Relaxed structures: GeSb2Te4

In GeSb2Te4 at 2 GPa, every Sb atom was replaced by As, In or Bi. Each began in the structure of GeSb2Te4, and the atoms and the lattice relaxed at 2 GPa within its symmetry.

GeAs2Te4 (I-4m2), at 2 GPa, relaxed in PBEsol (VASP):
{"group": "I-4m2", "cell": {"a": 5.695, "c": 11.35}, "sites": [["As", "2b", 0, 0, 0.5], ["As", "2d", 0, 0.5, 0.75], ["Ge", "2a", 0, 0, 0], ["Te", "4e", 0, 0, 0.2512], ["Te", "4f", 0, 0.5, 0.0034]]}

GeIn2Te4 (I-4m2), at 2 GPa, relaxed in PBEsol (VASP):
{"group": "I-4m2", "cell": {"a": 5.886, "c": 11.452}, "sites": [["Ge", "2a", 0, 0, 0], ["In", "2b", 0, 0, 0.5], ["In", "2d", 0, 0.5, 0.75], ["Te", "4e", 0, 0, 0.2458], ["Te", "4f", 0, 0.5, 0.0069]]}

GeBi2Te4 (I-4m2), at 2 GPa, relaxed in PBEsol (VASP):
{"group": "I-4m2", "cell": {"a": 6.058, "c": 11.85}, "sites": [["Bi", "2b", 0, 0, 0.5], ["Bi", "2d", 0, 0.5, 0.75], ["Ge", "2a", 0, 0, 0], ["Te", "4e", 0, 0, 0.2411], ["Te", "4f", 0, 0.5, 0.0147]]}
